Relaxed structures: PbHfNP

Sheets with different numbers of (0001) layers were taken from layered PbHfNP, stacked as in the bulk. Indices refer to the conventional cell of the ordered crystal (R3m). Each sheet stands free in vacuum, and its atoms and in-plane lattice relaxed.

A sheet of PbHfNP (R3m), 1 layer, relaxed in PBE+D3(BJ) (VASP):
4
Lattice="3.5043 0 0 -1.7522 3.0348 0 0 0 17.4908" pbc="T T F"
Pb 1.752 1.012 6.612
P 0 0 8.401
Hf 0 2.023 10.364
N 1.752 1.012 10.907

A sheet of PbHfNP (R3m), 2 layers, relaxed in PBE+D3(BJ) (VASP):
8
Lattice="3.4571 0 0 -1.7286 2.994 0 0 0 25.0778" pbc="T T F"
Pb 1.729 0.998 6.609
P 0 0 8.59
Hf 0 1.996 10.507
N 1.729 0.998 11.174
Pb 0 0 13.95
P 0 1.996 15.851
Hf 1.729 0.998 17.829
N 0 0 18.405

A sheet of PbHfNP (R3m), 3 layers, relaxed in PBE+D3(BJ) (VASP):
12
Lattice="3.457 0 0 -1.7285 2.9939 0 0 0 32.6649" pbc="T T F"
Pb 1.729 0.998 6.773
P 0 0 8.744
Hf 0 1.996 10.67
N 1.729 0.998 11.32
Pb 0 0 14.079
P 0 1.996 16.066
Hf 1.729 0.998 17.954
N 0 0 18.649
Pb 0 1.996 21.354
P 1.729 0.998 23.252
Hf 0 0 25.228
N 0 1.996 25.805
